Relaxed structures: Al2PAs

The amount of Sn in Al2PAs was varied, by putting it in place of one As atom (site 3 of 3) in cells of 48 and 24 atoms. In each cell the atoms and the lattice relaxed.

Sn substituting for As (site 3 of 3) in Al2PAs (Cm), 8.33% Sn, spin-polarized, relaxed in PBEsol:
48
Lattice="8.0053 -1.9843 6.4761 -2.2807 -7.8584 6.4921 2.3068 -7.8511 -6.4741" pbc="T T T"
Al 2.317 -7.848 -6.428
Al 4.756 -7.834 -3.374
Sn 3.37 -9.843 -2.384
As 3.437 -5.981 -2.432
Al 3.412 -13.71 0.015
Al 6.909 -7.88 -0.027
Al 3.4 -5.945 0.017
Al 0.034 -11.778 0.084
Al 0.033 -7.855 0.092
Al 0.019 -3.924 0.059
Al 3.379 -9.838 0.194
As 5.727 -5.912 0.815
P 2.307 -3.953 0.756
P 2.271 -11.822 0.92
As 5.743 -9.836 0.876
P 2.273 -7.842 0.913
Al 9.004 -11.759 3.092
Al 2.486 -3.966 3.113
Al 9.15 -7.9 3.165
Al 5.695 -13.753 3.29
Al 2.338 -11.833 3.282
Al 5.662 -9.815 3.319
Al 2.332 -7.823 3.274
Al 5.734 -5.929 3.273
As 1.16 -9.827 4.043
As 1.149 -5.814 4.039
P 4.652 -3.957 4.029
P 4.637 -15.734 4.071
As 7.992 -13.757 4.09
P 4.577 -11.803 4.08
As 7.955 -9.808 4.109
P 4.565 -7.843 4.076
As 8.042 -5.923 4.07
Al 4.587 -3.936 6.411
Al 4.633 -11.803 6.462
Al 1.118 -9.831 6.486
Al 4.625 -7.858 6.457
P 0.019 -7.846 7.238
P 6.828 -3.943 7.201
P 6.884 -15.734 7.277
P 6.881 -11.802 7.285
As 3.442 -9.831 7.295
P 6.876 -7.867 7.273
As 3.424 -5.899 7.303
Al 6.859 -7.839 9.647
Al 6.87 -11.802 9.663
Al 3.443 -9.834 9.748
As 5.751 -9.823 10.551

Sn substituting for As (site 3 of 3) in Al2PAs (Cm), 16.7% Sn, relaxed in PBEsol:
24
Lattice="2.3006 3.8996 -6.4631 -2.3052 3.9592 6.4975 10.402 -1.9708 0.0049" pbc="T T T"
Al 2.308 3.901 -6.4
P 4.596 3.909 -5.628
Al 4.795 3.853 -3.266
Al 8.116 1.927 -3.159
As 10.397 1.92 -2.365
As 3.451 1.956 -2.426
P 6.998 3.883 -2.394
Sn 3.367 5.856 -2.426
Al 6.955 -0.003 -0.057
Al 3.43 1.963 0.043
Al 6.981 3.923 -0.003
Al 0.007 3.933 0.089
Al 3.448 5.914 0.172
P 9.202 -0.003 0.74
As 5.767 1.959 0.826
P 2.291 3.92 0.843
P 9.246 3.925 0.822
As 5.803 5.888 0.887
Al 9.074 0.024 3.109
Al 9.237 3.934 3.201
Al 2.455 4.025 3.21
Al 5.728 1.992 3.289
As 8.03 2.004 4.094
P 4.636 3.961 4.062
